Crystal record: TlGaAlP3 (P3m1)

TlGaAlP3 was derived from InGaAlP3 (P3m1; itself made from AlP by substitution) by replacing In by Tl.

VASP relaxed the cell in r2SCAN, with PBE PAW potentials (Al, P, Ga_d, Tl_d), a 520 eV cutoff, Gaussian smearing of 0.02 eV. That geometry also served for the hybrid HSE06 (VASP).

Computing times, on virtual CPUs of a shared Intel Xeon server
Method | k-points | One run
r2SCAN (VASP) | 8×8×3 | not given
r2SCAN+D3(BJ) (GPAW) | 8×8×3 | 1.9 min on 2 CPUs
SCAN+rVV10 (VASP) | 8×8×3 | not given
HSE06 (VASP) | 4×4×2 | not given
M06-2X (VASP) | 4×4×2 | not given
One run is the wall time to compute the 6-atom cell from scratch, at fixed geometry with those k-points, plus any analysis of its bands, orbitals and charges, which differs between methods.

Spin-orbit coupling is left out of the gap, though the crystal holds Tl. The formation energy's elemental references include orthorhombic P. A mobility here is the drift mobility that phonons alone allow, with no impurities, defects or alloy disorder; a Hall mobility can be 0.6 to 2 times that. It is from the Boltzmann equation at the r2SCAN geometry, with bands fitted to a separate HSE06 run and spin–orbit coupling added. The phonons and couplings are PBEsol's, as the program for them takes no meta-GGA. The phonons are adjusted to match the speeds of sound and zone-centre vibrations of r2SCAN (VASP), and PBEsol's permittivity is lowered by a rule tuned to measured ones. In tests with r2SCAN the mobility was 0.7 to 1.2 times the highest measured one for the purest crystals (Si, Ge, GaAs and InP). Across 33 crystals this ratio was typically 1.3, as it was with PBEsol, and between 0.8 and 5 in four cases out of five. A change of under about 10% can be numerical.

The crystal is trigonal (P3m1). Its primitive cell in extended XYZ format, in Å:
6
Lattice="3.9838 0 0 -1.9919 3.4501 0 0 0 9.8301" pbc="T T T"
Al 0 2.3 6.639
P 1.992 1.15 0.656
P 0 2.3 4.294
P 0 0 7.371
Ga 0 0 9.745
Tl 1.992 1.15 3.242

At 0 K, r2SCAN finds no imaginary vibration at the zone centre.

Property | r2SCAN | HSE06
Band gap (eV) | 0.90 | 1.34
Formation energy (eV/atom) | −0.320 | n/a
Volume per atom (Å³) | 22.52 | n/a
Electron mobility at 300 K (mean over directions), in cm²/(V s) | 2149 | n/a

In r2SCAN the gap is direct; the valence edge is mainly P p; the conduction edge is mainly P s and Ga s. M06-2X typically makes a semiconductor's gap 2.3 eV too wide. The hybrid M06-2X in the program VASP disagrees on the band gap, giving 3.71 eV. Local-orbital LDA in the program PySCF disagrees on the band gap, giving 0.34 eV.